Relaxed structures: ZrTi3O8

One point defect at a time was put into ZrTi3O8: O vacancy (site 7 of 8); Ti vacancy (site 2 of 3); H interstitial. The perfect cell has 36 atoms. Its lattice was held, and the atoms relaxed.

A neutral O vacancy (site 7 of 8) in ZrTi3O8 (Cm), 36-atom cell, spin-polarized, relaxed in PBEsol (Quantum ESPRESSO):
35
Lattice="2.7787 0 -7.127 -5.2751 -5.7555 -0.0361 -5.2751 5.7555 -0.0361" pbc="T T T"
Ti 2.754 0 -7.099
O -5.861 0 -6.564
O -0.517 -1.926 -6.404
O -0.517 1.926 -6.404
O -2.763 -1.992 -5.272
O -8.102 0 -5.29
O -2.763 1.992 -5.272
Ti -6.27 0 -4.65
Ti -0.964 -1.92 -4.547
Ti -0.964 1.92 -4.547
O -5.932 -1.902 -4.449
O -0.651 0 -4.396
O -5.932 1.902 -4.449
O -4.451 0 -3.825
O -4.511 -3.848 -3.605
Zr -3.941 -1.912 -3.583
Zr -3.941 1.912 -3.583
O -4.511 3.848 -3.605
Zr 1.34 0 -3.542
O -1.972 -1.932 -2.822
O -7.331 0 -2.759
O -1.972 1.932 -2.822
O -4.103 -1.852 -1.554
O -4.103 1.852 -1.554
Ti -2.204 -1.911 -0.909
Ti -7.376 0 -0.858
Ti -2.204 1.911 -0.909
O -1.816 0 -0.776
O -7.051 -1.936 -0.747
O -7.051 1.936 -0.747
O -5.563 -3.871 -0.301
O -5.563 3.871 -0.301
O -5.598 0 -0.128
Ti -5.224 -1.943 -0.047
Ti -5.224 1.943 -0.047

A neutral Ti vacancy (site 2 of 3) in ZrTi3O8 (Cm), 36-atom cell, spin-polarized, relaxed in PBEsol (Quantum ESPRESSO):
35
Lattice="2.7787 0 -7.127 -5.2751 -5.7555 -0.0361 -5.2751 5.7555 -0.0361" pbc="T T T"
Ti -2.472 -1.949 -7.148
Ti 2.732 0 -7.09
Ti -2.472 1.949 -7.148
O -5.926 0 -6.788
O -0.543 -2.01 -6.389
O -0.543 2.01 -6.389
O -8.092 0 -5.435
O -2.744 -1.872 -5.268
O -2.744 1.872 -5.268
Ti -0.94 -1.827 -4.53
Ti -0.94 1.827 -4.53
O -0.629 0 -4.213
O -4.313 -3.843 -4.012
O -4.414 0 -4.041
O -4.313 3.843 -4.012
O -6.118 -2.139 -3.897
O -6.118 2.139 -3.897
Zr -8.987 0 -3.689
Zr -4.029 -1.852 -3.593
Zr -4.029 1.852 -3.593
O -1.953 -1.918 -2.799
O -7.146 0 -2.779
O -1.953 1.918 -2.799
O -4.109 -1.891 -1.556
O -9.395 0 -1.634
O -4.109 1.891 -1.556
Ti -7.336 0 -0.979
O -7.057 -1.933 -0.795
Ti -2.226 -1.939 -0.845
O -1.902 0 -0.786
O -7.057 1.933 -0.795
Ti -2.226 1.939 -0.845
O -5.669 -3.826 -0.21
O -5.584 0 -0.167
O -5.669 3.826 -0.21

A neutral H interstitial in ZrTi3O8 (Cm), 36-atom cell, relaxed in PBEsol (Quantum ESPRESSO):
37
Lattice="2.7787 0 -7.127 -5.2751 -5.7555 -0.0361 -5.2751 5.7555 -0.0361" pbc="T T T"
Ti -2.364 -1.867 -7.158
H -5.039 -1.867 -6.838
O -5.841 0.097 -6.495
O -0.565 1.925 -6.459
O -0.565 -1.867 -6.448
O -2.743 -1.867 -5.287
O -8.019 0.073 -5.343
O -2.744 1.949 -5.306
Ti -6.209 0.064 -4.61
Ti -0.933 1.958 -4.574
O -5.871 -1.867 -4.53
Ti -0.95 -1.867 -4.522
O -0.639 0.053 -4.386
O -5.914 1.969 -4.422
O -4.412 -3.785 -3.844
O -4.412 0.052 -3.844
O -4.411 3.889 -3.842
Zr -3.911 -5.705 -3.624
Zr -3.915 -1.867 -3.612
Zr -3.911 1.971 -3.624
O -7.2 -0.003 -2.872
O -1.931 -1.867 -2.836
O -1.925 2.025 -2.836
O -4.111 -1.867 -1.601
O -9.39 0.101 -1.644
O -4.115 1.921 -1.608
Ti -7.488 0.175 -0.994
Ti -2.213 1.848 -0.958
Ti -2.18 -1.867 -0.924
O -1.813 0.036 -0.777
O -7.089 1.986 -0.813
O -7.302 -1.867 -0.567
O -5.666 -3.75 -0.261
O -5.666 0.017 -0.261
O -5.615 3.889 -0.227
Ti -5.217 -5.687 -0.067
Ti -5.217 1.954 -0.067
